Computed properties of Mg3Cd3S2Te4 (Cm)

The starting structure is that of CdTe (F-43m), with 1/3 of the Te replaced by S and 1/2 of the Cd replaced by Mg in one ordered arrangement.

VASP relaxed the cell in HSE06, with PBE PAW potentials (Mg, S, Cd, Te_GW), a 450 eV cutoff, Gaussian smearing of 0.02 eV, 25% exact exchange screened at 0.2 1/Å, and energies, forces and stresses corrected to twice the k-points along each axis by r2SCAN's change. A copy was also relaxed with r2SCAN (VASP).

Computing times, on virtual CPUs of a shared AMD EPYC server
Method | k-points | One run
HSE06 (VASP) | 3×2×3 | 5.7 min on 12 CPUs
r2SCAN (VASP) | 6×3×6 | 3.3 min on 6 CPUs
revTPSS (VASP) | 6×3×6 | 8.7 min on 2 CPUs
r2SCAN0 (VASP) | 3×2×3 | 2.7 min on 16 CPUs
One run is the wall time to compute the 12-atom cell from scratch, at fixed geometry with those k-points, plus any analysis of its bands, orbitals and charges, which differs between methods. Semilocal runs correct the energies, forces and stresses of HSE06 (VASP) for a coarse k-mesh, and a single run's time leaves them out.

Spin-orbit coupling is left out of the properties listed below, though the crystal holds Te. The formation energy's elemental references include the S8 molecule. The HSE06 k-mesh is coarse, which can put its gap about 0.1 eV off.

The crystal is monoclinic (Cm). Its primitive cell in extended XYZ format, in Å:
12
Lattice="0 4.4586 0 -2.0382 0 8.6483 9.4797 -2.2293 -0.0476" pbc="T T T"
Mg 1.817 2.229 7.274
Mg 4.653 0 5.662
Mg 5.69 0 1.34
S 2.97 0 7.551
S 4.058 0 3.234
Cd 7.434 2.229 8.588
Cd 8.434 2.229 4.282
Cd 2.728 2.229 2.926
Te 7.294 2.229 1.712
Te 6.243 2.229 6.045
Te 0.622 2.229 4.773
Te 1.675 2.229 0.332

Band gap (eV): HSE06 gives 1.99, r2SCAN gives 1.66
Formation energy (eV/atom): HSE06 gives −0.908, r2SCAN gives −0.936
Volume per atom (Å³): HSE06 gives 30.42, r2SCAN gives 30.39

In HSE06 the gap is direct; the valence edge is mainly Te p; the conduction edge is mainly Cd s and Te s. r2SCAN0 typically makes a semiconductor's gap 0.7 eV too wide. The hybrid r2SCAN0 in the program VASP disagrees on the band gap, giving 2.88 eV. Local-orbital WC in the program GPAW disagrees on the band gap, giving 1.04 eV.

At 0 K, the machine-learned potential PET-OMat-S finds no imaginary vibration in a supercell of 24 atoms.